Relaxed structures: Ti2MoSi6

Films of Ti2MoSi6 with (001) faces were cut to different thicknesses. Each has the bulk's composition, and bare surfaces. Indices refer to the conventional cell of the ordered crystal (C222). On the hexagonal axes of the simpler crystal in which Ti and Mo aren't told apart, (001) is of the type {0001}. The in-plane lattice was held at the bulk's, and all atoms relaxed.

Ti2MoSi6 (C222), relaxed in PBE (GPAW):
{"group": "C222", "cell": {"a": 4.706, "b": 8.178, "c": 6.531}, "sites": [["Mo", "2b", 0, 0.5, 0], ["Si", "4g", 0, 0.166, 0], ["Si", "8l", 0.2375, 0.08, 0.6673], ["Ti", "4k", 0.25, 0.25, 0.334]]}

The (001) surface of Ti2MoSi6 (C222), 6.5 Å film, relaxed in PBE (GPAW):
9
Lattice="4.7178 0.0002 0 -2.3478 4.079 0 0 0 17.3563" pbc="T T F"
Si 3.521 0.7 6.493
Ti 1.185 2.04 6.472
Si -1.151 3.379 6.493
Si 1.171 0.674 8.678
Mo -1.174 2.04 8.678
Si 1.199 3.406 8.678
Ti 2.359 0 10.885
Si -0.004 1.386 10.863
Si 2.374 2.693 10.863

The (001) surface of Ti2MoSi6 (C222), 13.0 Å film, relaxed in PBE (GPAW):
18
Lattice="4.7178 0.0002 0 -2.3478 4.079 0 0 0 23.8781" pbc="T T F"
Ti 1.185 2.04 6.449
Si 3.524 0.709 6.501
Si -1.154 3.371 6.501
Si 1.165 0.691 8.644
Si 1.205 3.388 8.644
Mo -1.174 2.04 8.711
Ti 2.359 0 10.84
Si 0.015 1.292 10.852
Si 2.355 2.788 10.852
Si 3.593 0.636 13.026
Ti 1.185 2.04 13.038
Si -1.223 3.443 13.026
Si 1.183 0.661 15.234
Mo -1.174 2.04 15.168
Si 1.187 3.419 15.234
Ti 2.359 0 17.429
Si -0.013 1.388 17.377
Si 2.383 2.691 17.377

The (001) surface of Ti2MoSi6 (C222), 19.6 Å film, relaxed in PBE (GPAW):
27
Lattice="4.7178 0.0002 0 -2.3478 4.079 0 0 0 30.3999" pbc="T T F"
Ti 1.185 2.04 6.439
Si 3.523 0.711 6.496
Si -1.153 3.368 6.496
Si 1.165 0.693 8.638
Si 1.205 3.386 8.638
Mo -1.174 2.04 8.707
Ti 2.359 0 10.836
Si 0.015 1.29 10.847
Si 2.355 2.789 10.847
Si 3.591 0.644 13.025
Ti 1.185 2.04 13.019
Si -1.221 3.435 13.025
Si 1.175 0.676 15.2
Mo -1.174 2.04 15.2
Si 1.195 3.403 15.2
Ti 2.359 0 17.381
Si 0.009 1.298 17.374
Si 2.361 2.781 17.374
Si 3.595 0.635 19.553
Ti 1.185 2.04 19.564
Si -1.225 3.444 19.553
Mo -1.174 2.04 21.693
Si 1.184 0.659 21.762
Si 1.186 3.42 21.762
Si -0.014 1.39 23.904
Si 2.384 2.689 23.904
Ti 2.359 0 23.961
